Computed properties of V2TaS5Se (P3m1)

V2TaS5Se was derived from Hf2TaS5Se (P3m1; itself made from HfS2 by substitution) by replacing Hf by V.

Our DFT code relaxed the cell in rVV10, with our DFT code's soft PAW datasets, plane waves to 420 eV, Gaussian smearing of 0.1 eV. A copy was also relaxed with the hybrid HSE06+D3(BJ) (our DFT code) and r2SCAN+D3(BJ) (our DFT code).

Computing times, on virtual CPUs of a shared AMD EPYC server
Method | k-points | One run
rVV10 (our DFT code) | 11×11×2 | 57 s on 1 CPU
TM (VASP) | 11×11×2 | not given
r2SCAN+D3(BJ) (our DFT code) | 11×11×2 | 56 s on 1 CPU
HSE06+D3(BJ) (our DFT code) | 10×10×2 | 66 s on 8 CPUs
PBEsol+DMFT (w2dynamics) | 12×12×2 | not given
One run is the wall time to compute the 9-atom cell from scratch, at fixed geometry with those k-points, plus any analysis of its bands, orbitals and charges, which differs between methods. DMFT's k-points and times are for primitive cells, which can have fewer atoms, and one run covers its bands and all the iterations of its loop.

The formation energy's elemental references include the S8 molecule. HSE06+D3(BJ) (our DFT code): In tests on layered crystals, this functional made a layer's own lattice about 1% too small, and put the layers about 3% too close. HSE06+D3(BJ) tends to make a metal's bands too wide and its moments too large, so a GGA is often nearer to measurement. The density of states is a broadened average over interpolated bands, and can be 20% or more from the value at the Fermi level itself. Bulk V2TaS5Se was computed with parallel spins. At its relaxed geometry under rVV10, the lower of two antiparallel starts ends within 15 meV per magnetic atom, so the true order is left open. The geometry comes from the rVV10 functional, which tends to make lattice constants too large, by up to about 3%.

Property | rVV10 | HSE06+D3(BJ) | r2SCAN+D3(BJ)
Formation energy (eV/atom) | −0.949 | −1.094 | −1.085
Spin moment per atom (μB) | 0.22 | 0.23 | 0.24
Volume per atom (Å³) | 19.05 | 17.43 | 18.49
Bulk modulus (GPa) | 42 | n/a | 48
Density of states at E_F (states/eV per atom) | 0.57 | 0.25 | 0.46
Shear modulus (GPa) | 28 | n/a | 28
Highest phonon at Γ (cm⁻¹) | 366 | n/a | 389

It has no band gap in rVV10. It has none in HSE06+D3(BJ) either. Dynamical mean-field theory (PBEsol+DMFT in w2dynamics; U = 4.9 eV and J = 0.64 eV on V d; a static U of 3 eV on S p and 3 eV on Se p) describes the paramagnet at 600 K. Such results depend on U and J, and some true Mott insulators stay metals. The paramagnet is a Fermi liquid. It has a mass enhancement of 1.6 and unscreened d moments of up to 0.7 μB.

At 0 K, rVV10 finds no imaginary vibration at the zone centre.

The crystal is trigonal (P3m1). Its primitive cell in extended XYZ format, in Å:
9
Lattice="3.3616 0 0 -1.6808 2.9113 0 0 0 17.5211" pbc="T T T"
S 0 0 4.302
S 1.681 0.97 1.482
S 1.681 0.97 7.121
S 0 0 16.185
S 1.681 0.97 13.35
Se 0 0 10.054
V 0 1.941 0.077
V 0 1.941 5.706
Ta 0 1.941 11.808